Computed properties of In2Ga5AlPN7 (Pm)

In2Ga5AlPN7 was derived from In2Ga5AlN8 (Pm; itself made from InGa3N4 by substitution) by replacing 12.5% of the N by P in an ordered pattern.

How was it computed?
The geometry is from PBE (420 eV cutoff) under symmetry constraints. Values from the machine-learned potential PET-MAD-S 1.6 follow a separate relaxation.

Computing times, on virtual CPUs of a shared Intel Xeon (Granite Rapids) server
Method | k-points | One run
PBE | 6×10×3 | 5.4 min on 2 CPUs
r2SCAN | 6×10×3 | 11 min on 1 CPU
PET-MAD-S 1.6 | n/a | under 1 s on 1 CPU
One run is the wall time to compute the 16-atom cell from scratch, at fixed geometry with those k-points, plus any analysis of its bands, orbitals and charges, which differs between methods.

The density of states is a broadened average over interpolated bands, and can be 20% or more from the value at the Fermi level itself. The formation energy's elemental references include orthorhombic P.

What does the calculation predict?
Method | Formation energy (eV/atom) | Volume per atom (Å³) | Bulk modulus (GPa) | Density of states within 0.4 eV of E_F (states/eV per atom)
PBE | −0.223 | 13.59 | n/a | 0.06
PET-MAD-S 1.6 | −0.446 | 13.12 | 153 | n/a

It has no band gap in PBE.

What is known of its stability?
At 0 K, PET-MAD-S 1.6 finds no imaginary vibration in a supercell of 32 atoms. Its PBE energy of mixing from In2Ga5AlN8 and In2Ga5AlP8 in the Pm structure is +133 meV/atom.

Where are the atoms?
The crystal is monoclinic (Pm). Its primitive cell in fractional coordinates:
a, b, c = 5.825, 3.327, 11.22 Å; α, β, γ = 90°, 89.97°, 90°
P 0.8358 0 0.0864
N 0.8289 0 0.5557
N 0.0082 0.5 0.3326
N 0.009 0.5 0.7779
N 0.3321 0.5 0.0803
N 0.3358 0.5 0.5616
N 0.4948 0 0.3238
N 0.4867 0 0.7857
Al 0.3351 0.5 0.7312
Ga 0.8353 0 0.2915
Ga 0.8267 0 0.732
Ga 0.0057 0.5 0.508
Ga 0.3329 0.5 0.2581
Ga 0.4935 0 0.5011
In 0.0295 0.5 0.9703
In 0.4766 0 0.9876